Relaxed structures: WSiC2

Films of WSiC2 with (10-10) faces were cut to different thicknesses. Each has the bulk's composition, and bare surfaces. Indices refer to the conventional cell of the ordered crystal (P63mc). The in-plane lattice was held at the bulk's, and all atoms relaxed.

WSiC2 (P63mc), relaxed in PBE (GPAW):
{"group": "P6_3mc", "cell": {"a": 3.107, "c": 11.283}, "sites": [["C", "2a", 0, 0, 0.4911], ["C", "2b", "1/3", "2/3", 0.2659], ["Si", "2b", "1/3", "2/3", 0.4401], ["W", "2a", 0, 0, 0.1789]]}

The (10-10) surface of WSiC2 (P63mc), 5.4 Å film, relaxed in PBE (GPAW):
16
Lattice="3.1067 0 0 0 11.2826 0 0 0 17.4829" pbc="T T F"
C 0 2.713 6.647
Si 0 0.979 7.113
C 1.553 5.505 7.221
C 1.553 0.141 7.591
W 1.553 3.59 7.588
W 1.553 9.335 7.563
C 0 8.156 7.834
Si 0 6.228 7.857
Si 1.553 0.587 9.626
C 1.553 2.514 9.649
W 0 3.694 9.92
C 0 5.782 9.892
W 0 9.231 9.894
C 0 11.146 10.262
Si 1.553 6.62 10.37
C 1.553 8.354 10.836

The (10-10) surface of WSiC2 (P63mc), 8.1 Å film, relaxed in PBE (GPAW):
24
Lattice="3.1067 0 0 0 11.2826 0 0 0 20.1727" pbc="T T F"
C 0 2.693 6.332
Si 0 0.938 6.771
C 1.553 0.108 7.314
W 1.553 3.493 7.289
C 1.553 5.406 7.532
W 1.553 9.303 7.844
C 0 8.08 7.995
Si 0 6.178 8.195
Si 1.553 0.802 9.217
C 1.553 2.71 9.152
W 0 9.398 9.949
C 0 0.217 10.087
C 0 5.858 10.086
W 0 3.757 10.224
Si 1.553 6.443 10.956
C 1.553 8.352 11.02
Si 0 0.537 11.978
C 0 2.439 12.178
W 1.553 3.662 12.329
C 1.553 11.048 12.641
C 1.553 5.749 12.859
W 1.553 9.134 12.884
Si 0 6.58 13.402
C 0 8.335 13.841

The (10-10) surface of WSiC2 (P63mc), 10.8 Å film, relaxed in PBE (GPAW):
32
Lattice="3.1067 0 0 0 11.2826 0 0 0 22.8625" pbc="T T F"
C 0 2.683 6.37
Si 0 0.932 6.828
C 1.553 0.059 7.315
W 1.553 3.494 7.32
C 1.553 5.408 7.535
W 1.553 9.267 7.826
C 0 8.072 7.998
Si 0 6.172 8.214
Si 1.553 0.74 9.21
C 1.553 2.681 9.183
W 0 9.387 10.007
C 0 0.183 10.103
C 0 5.815 10.085
W 0 3.679 10.181
Si 1.553 6.395 10.958
C 1.553 8.323 10.989
Si 0 0.754 11.904
C 0 2.682 11.873
W 1.553 9.321 12.681
C 1.553 0.174 12.777
C 1.553 5.824 12.76
W 1.553 3.746 12.855
Si 0 6.381 13.653
C 0 8.323 13.68
Si 1.553 0.531 14.649
C 1.553 2.431 14.865
W 0 3.626 15.036
C 0 11.049 15.327
C 0 5.7 15.548
W 0 9.135 15.543
Si 1.553 6.573 16.034
C 1.553 8.324 16.493

The (10-10) surface of WSiC2 (P63mc), 13.4 Å film, relaxed in PBE (GPAW):
40
Lattice="3.1067 0 0 0 11.2826 0 0 0 25.5522" pbc="T T F"
C 0 2.671 6.365
Si 0 0.921 6.82
C 1.553 0.04 7.305
W 1.553 3.482 7.323
C 1.553 5.4 7.539
W 1.553 9.249 7.802
C 0 8.064 7.998
Si 0 6.161 8.216
Si 1.553 0.698 9.204
C 1.553 2.64 9.18
W 0 9.345 10.012
C 0 0.161 10.101
W 0 3.655 10.117
C 0 5.778 10.09
C 1.553 8.301 10.947
Si 1.553 6.377 10.971
Si 0 0.757 11.887
C 0 2.742 11.874
W 1.553 9.349 12.668
C 1.553 0.183 12.767
C 1.553 5.825 12.785
W 1.553 3.708 12.885
Si 0 6.398 13.665
C 0 8.384 13.678
Si 1.553 0.736 14.582
C 1.553 2.66 14.606
W 0 9.296 15.436
C 0 0.136 15.462
W 0 3.704 15.54
C 0 5.803 15.451
Si 1.553 6.339 16.348
C 1.553 8.281 16.373
Si 0 0.519 17.337
C 0 2.423 17.554
W 1.553 3.608 17.75
C 1.553 11.042 18.014
C 1.553 5.681 18.247
W 1.553 9.123 18.229
Si 0 6.562 18.732
C 0 8.312 19.187
